LiCa4Al3N6 (Im-3m)

LiCa4Al3N6 was derived from LiSr4B3N6 (Im-3m) by replacing Sr by Ca, then replacing B by Al.

Method
We optimised the atoms and lattice with plane-wave r2SCAN in our DFT code, keeping the symmetry. For comparison we relaxed it with the hybrid HSE06 (our DFT code) and PBEsol (our DFT code).

Computing times, on virtual CPUs of a shared AMD EPYC server
Method | k-points | One run
r2SCAN (our DFT code) | 6×6×6 | 41 s on 1 CPU
PBEsol (our DFT code) | 6×6×6 | 20 s on 1 CPU
SCAN+rVV10 (VASP) | 6×6×6 | not given
SCAN (VASP) | 6×6×6 | not given
HSE06 (our DFT code) | 6×6×6 | 92 s on 6 CPUs
One run is the wall time to compute the 14-atom cell from scratch, at fixed geometry with those k-points, plus any analysis of its bands, orbitals and charges, which differs between methods.

A machine-learned potential finds that this structure, once disturbed, distorts and gains at least 497 meV per atom.

Structure
The crystal is cubic (Im-3m). Its primitive cell in extended XYZ format, in Å:
14
Lattice="-3.8192 3.8192 3.8192 3.8192 -3.8192 3.8192 3.8192 3.8192 -3.8192" pbc="T T T"
Li 0 0 0
Al 3.819 0 0
Al 0 3.819 0
Al 0 0 3.819
N 2.12 0 0
N 5.518 0 0
N 0 2.12 0
N 0 5.518 0
N 0 0 2.12
N 0 0 5.518
Ca 1.91 1.91 1.91
Ca -1.91 1.91 1.91
Ca 1.91 1.91 -1.91
Ca 1.91 -1.91 1.91

Properties
Property | Method and value
Band gap (eV) | r2SCAN gives 0.30, HSE06 gives 0.76, PBEsol gives 0.00
Formation energy (eV/atom) | r2SCAN gives −0.569, HSE06 gives −0.376, PBEsol gives −0.480
Volume per atom (Å³) | r2SCAN gives 15.92, HSE06 gives 15.97, PBEsol gives 15.54
Bulk modulus (GPa) | HSE06 gives 67, PBEsol gives 68

In r2SCAN the valence edge is mainly N p; the conduction edge is mainly Ca s and N p. The machine-learned potential SevenNet-0 disagrees on the bulk modulus, giving 40 GPa.

Stability
At 0 K, r2SCAN finds it unstable, with imaginary vibration at the zone centre (down to 134i cm⁻¹).